Relaxed structures: GeSiO4

In GeSiO4, every Ge atom was replaced by Ti, Zr or Sn. Each began in the structure of GeSiO4, and the atoms and the lattice relaxed within its symmetry.

TiSiO4 (P321), relaxed in PBE (GPAW):
{"group": "P321", "cell": {"a": 5.351, "c": 9.345}, "sites": [["O", "2d", "1/3", "2/3", 0.2681], ["O", "3e", 0, 0.3759, 0], ["O", "3f", 0, 0.4908, 0.5], ["Si", "2d", "1/3", "2/3", 0.4434], ["Ti", "2d", "1/3", "2/3", 0.0735]]}

ZrSiO4 (P321), relaxed in r2SCAN (VASP):
{"group": "P321", "cell": {"a": 5.309, "c": 9.958}, "sites": [["O", "2d", "1/3", "2/3", 0.2854], ["O", "3e", 0, 0.3434, 0], ["O", "3f", 0, 0.5003, 0.5], ["Si", "2d", "1/3", "2/3", 0.4475], ["Zr", "2d", "1/3", "2/3", 0.0873]]}

ZrSiO4 (P321), relaxed in PBE (GPAW):
{"group": "P321", "cell": {"a": 5.387, "c": 9.968}, "sites": [["O", "2d", "1/3", "2/3", 0.2829], ["O", "3e", 0, 0.3509, 0], ["O", "3f", 0, 0.5007, 0.5], ["Si", "2d", "1/3", "2/3", 0.447], ["Zr", "2d", "1/3", "2/3", 0.0853]]}

SnSiO4 (P321), unstable to distortion according to a learned potential, relaxed in PBE (GPAW):
{"group": "P321", "cell": {"a": 5.37, "c": 9.643}, "sites": [["O", "2d", "1/3", "2/3", 0.2765], ["O", "3e", 0, 0.3269, 0], ["O", "3f", 0, 0.5014, 0.5], ["Si", "2d", "1/3", "2/3", 0.4452], ["Sn", "2d", "1/3", "2/3", 0.0771]]}

ZrSiO4 (P321), held on the lattice of GeSiO4, relaxed in r2SCAN (VASP):
{"group": "P321", "cell": {"a": 5.104, "c": 8.888}, "sites": [["O", "2d", "1/3", "2/3", 0.2799], ["O", "3e", 0, 0.2946, 0], ["O", "3f", 0, 0.5978, 0.5], ["Si", "2d", "1/3", "2/3", 0.455], ["Zr", "2d", "1/3", "2/3", 0.0708]]}

ZrSiO4 (P321), held on the lattice of GeSiO4, relaxed in PBE (GPAW):
{"group": "P321", "cell": {"a": 5.159, "c": 9.017}, "sites": [["O", "2d", "1/3", "2/3", 0.2783], ["O", "3e", 0, 0.3023, 0], ["O", "3f", 0, 0.6009, 0.5], ["Si", "2d", "1/3", "2/3", 0.4539], ["Zr", "2d", "1/3", "2/3", 0.0716]]}
